Relaxed structures: Na2UF8

In Na2UF8, every Na atom was replaced by Li or Ag. Each began in the structure of Na2UF8, and the atoms and the lattice relaxed within its symmetry.

Li2UF8 (I4/mmm), unstable to distortion according to a learned potential, relaxed in PBEsol:
{"group": "I4/mmm", "cell": {"a": 5.201, "c": 10.093}, "sites": [["F", "16m", 0.2325, 0.2325, 0.123], ["Li", "4d", 0, 0.5, 0.25], ["U", "2a", 0, 0, 0]]}

Li2UF8 (I4/mmm), unstable to distortion according to a learned potential, relaxed in r2SCAN:
{"group": "I4/mmm", "cell": {"a": 5.17, "c": 10.099}, "sites": [["F", "16m", 0.2341, 0.2341, 0.1233], ["Li", "4d", 0, 0.5, 0.25], ["U", "2a", 0, 0, 0]]}

Ag2UF8 (I4/mmm), unstable to distortion according to a learned potential, relaxed in PBEsol:
{"group": "I4/mmm", "cell": {"a": 5.706, "c": 10.756}, "sites": [["Ag", "4d", 0, 0.5, 0.25], ["F", "16m", 0.214, 0.214, 0.1162], ["U", "2a", 0, 0, 0]]}

Ag2UF8 (I4/mmm), unstable to distortion according to a learned potential, relaxed in r2SCAN:
{"group": "I4/mmm", "cell": {"a": 5.696, "c": 10.849}, "sites": [["Ag", "4d", 0, 0.5, 0.25], ["F", "16m", 0.2147, 0.2147, 0.1152], ["U", "2a", 0, 0, 0]]}
